Relaxed structures: Tl5Te2Br

In Tl5Te2Br, one Br atom in 4 was replaced by S or Cl. All runs used one cell of 32 atoms, in which the atoms and the lattice relaxed.

Tl5Te2Br (I4/mcm), relaxed in r2SCAN:
{"group": "I4/mcm", "cell": {"a": 9.125, "c": 13.166}, "sites": [["Br", "4a", 0, 0, 0.25], ["Te", "8h", 0.1571, 0.3429, 0.5], ["Tl", "4c", 0, 0, 0], ["Tl", "16l", 0.1471, 0.3529, 0.1515]]}

Tl5Te2Br (I4/mcm), relaxed in PBEsol:
{"group": "I4/mcm", "cell": {"a": 8.895, "c": 12.832}, "sites": [["Br", "4a", 0, 0, 0.25], ["Te", "8h", 0.155, 0.345, 0.5], ["Tl", "4c", 0, 0, 0], ["Tl", "16l", 0.1474, 0.3526, 0.1543]]}

S substituting for Br in Tl5Te2Br (I4/mcm), 1 in 4, relaxed in r2SCAN:
{"group": "P4", "cell": {"a": 9.069, "c": 13.142}, "sites": [["Br", "1a", 0, 0, 0.284], ["Br", "1a", 0, 0, 0.7853], ["Br", "1b", 0.5, 0.5, 0.2141], ["S", "1b", 0.5, 0.5, 0.7049], ["Te", "4d", 0.1594, 0.6597, 0.4991], ["Te", "4d", 0.1611, 0.3418, 0.9979], ["Tl", "1a", 0, 0, 0.0372], ["Tl", "1a", 0, 0, 0.5366], ["Tl", "1b", 0.5, 0.5, 0.4774], ["Tl", "1b", 0.5, 0.5, 0.9353], ["Tl", "4d", 0.1236, 0.6651, 0.8472], ["Tl", "4d", 0.134, 0.3438, 0.3519], ["Tl", "4d", 0.1664, 0.6287, 0.1525], ["Tl", "4d", 0.194, 0.3852, 0.6622]]}

S substituting for Br in Tl5Te2Br (I4/mcm), 1 in 4, relaxed in PBEsol:
{"group": "P4", "cell": {"a": 8.841, "c": 12.783}, "sites": [["Br", "1a", 0, 0, 0.2811], ["Br", "1a", 0, 0, 0.7824], ["Br", "1b", 0.5, 0.5, 0.2162], ["S", "1b", 0.5, 0.5, 0.7095], ["Te", "4d", 0.1545, 0.6577, 0.4993], ["Te", "4d", 0.1583, 0.3446, 0.999], ["Tl", "1a", 0, 0, 0.033], ["Tl", "1a", 0, 0, 0.534], ["Tl", "1b", 0.5, 0.5, 0.4794], ["Tl", "1b", 0.5, 0.5, 0.9411], ["Tl", "4d", 0.1279, 0.6623, 0.8445], ["Tl", "4d", 0.1391, 0.346, 0.3479], ["Tl", "4d", 0.1615, 0.634, 0.1561], ["Tl", "4d", 0.1894, 0.3807, 0.6635]]}

Cl substituting for Br in Tl5Te2Br (I4/mcm), 1 in 4, relaxed in r2SCAN:
{"group": "P422", "cell": {"a": 9.122, "c": 13.091}, "sites": [["Br", "1a", 0, 0, 0], ["Br", "1c", 0.5, 0.5, 0], ["Br", "1d", 0.5, 0.5, 0.5], ["Cl", "1b", 0, 0, 0.5], ["Te", "8p", 0.1569, 0.3433, 0.2506], ["Tl", "2g", 0, 0, 0.2585], ["Tl", "2h", 0.5, 0.5, 0.2495], ["Tl", "8p", 0.1463, 0.3512, 0.9017], ["Tl", "8p", 0.1469, 0.3521, 0.5975]]}

Cl substituting for Br in Tl5Te2Br (I4/mcm), 1 in 4, relaxed in PBEsol:
{"group": "P422", "cell": {"a": 8.893, "c": 12.763}, "sites": [["Br", "1a", 0, 0, 0], ["Br", "1c", 0.5, 0.5, 0], ["Br", "1d", 0.5, 0.5, 0.5], ["Cl", "1b", 0, 0, 0.5], ["Te", "8p", 0.155, 0.3456, 0.2504], ["Tl", "2g", 0, 0, 0.2576], ["Tl", "2h", 0.5, 0.5, 0.2495], ["Tl", "8p", 0.1466, 0.3511, 0.9046], ["Tl", "8p", 0.1469, 0.3515, 0.5948]]}
